Hexagonal Eu2Co12Si7 from first principles

The starting structure is that of Pr2Co12P7 (P-6), with Pr replaced by Eu, and P replaced by Si.

VASP relaxed the atoms and the lattice in PBE+U, with PBE PAW potentials (Si, Co, Eu), a 520 eV cutoff, Gaussian smearing of 0.1 eV, U = 6 eV on Eu f and 3×3×7 k-points along the computed cell's own vectors. The spins are collinear and spin–orbit coupling is left out, so no moment has an orbital part. An atom's moment is the part within a sphere round it, so the atoms' moments needn't add up to the cell's. In a test, such moments on V to Ni lay typically 0.2 to 0.4 μB from measured ordered moments. In a test, a search of spin orders like the one below ended with antiparallel spins for three in four known antiferromagnets, and with parallel ones for seven in eight ferromagnets.

Computing times, on virtual CPUs of a shared Intel Xeon server
Method | k-points | Work | Runs | Total CPU time
PBE+U (VASP) | 3×3×7 | 1 cell of 21 atoms, relaxed | 4 | 32 h
A total includes any relaxation, mostly from another method's geometry, and further runs for band edges, spin states, other properties or references, whose cells and meshes can differ.

The PBE+U formation energy is against the pure elements, each relaxed by the same method, and has no fitted corrections. In a test on known compounds, such values lay typically 0.05 eV per atom from measured enthalpies, and over 0.18 in one case of ten. It doesn't show whether the crystal is stable against other compounds.

The crystal is hexagonal (P-6). Its 21-atom cell in JSON:
{"lattice_angstrom": [[9.189, 0.0, 0.0], [-4.5945, 7.9579, 0.0], [0.0, 0.0, 3.6984]], "species": ["Si", "Si", "Si", "Si", "Si", "Si", "Si", "Co", "Co", "Co", "Co", "Co", "Co", "Co", "Co", "Co", "Co", "Co", "Co", "Eu", "Eu"], "fractional": [[0.4325, 0.0595, 0.0], [0.9405, 0.373, 0.0], [0.627, 0.5675, 0.0], [0.3333, 0.6667, 0.5], [0.7241, 0.9496, 0.5], [0.0504, 0.7745, 0.5], [0.2255, 0.2759, 0.5], [0.7696, 0.7206, 0.5], [0.2794, 0.049, 0.5], [0.951, 0.2304, 0.5], [0.7112, 0.0946, 0.0], [0.9054, 0.6165, 0.0], [0.3835, 0.2888, 0.0], [0.4786, 0.9413, 0.5], [0.0587, 0.5373, 0.5], [0.4627, 0.5214, 0.5], [0.543, 0.7669, 0.0], [0.2331, 0.776, 0.0], [0.224, 0.457, 0.0], [0.6667, 0.3333, 0.5], [0.0, 0.0, 0.0]]}

Spin moments in μB, in the same order of atoms:
PBE+U: 0.01 0.01 0.01 0.02 0.01 0.01 0.01 −0.15 −0.15 −0.15 −0.09 −0.09 −0.09 −0.21 −0.21 −0.21 −0.57 −0.57 −0.57 6.64 6.64

Property | Method and value
Net spin moment of the 21-atom cell | PBE+U gives 11.37 μB
Formation energy | PBE+U gives −0.434 eV/atom
Volume | PBE+U gives 12.88 Å³ per atom

In PBE+U the state given has antiparallel spins that don't cancel, and no gap or one of under 0.1 eV. Its spins started with sizes of 2.5 μB on Co and 7 μB on Eu. The crystal was first relaxed from a start with the spin of Eu opposed to those of the 3d metals, and two other patterns of signs were then tried at that geometry. The first state is the one given. The nearest other had parallel spins, with a net moment of 15.87 μB for this cell, and lay 2 meV per atom of Co or Eu above it. So small a difference leaves the true order open. The relaxation kept the symmetry of the atoms and their starting spins. Any distortions of under 0.02 Å were then averaged out.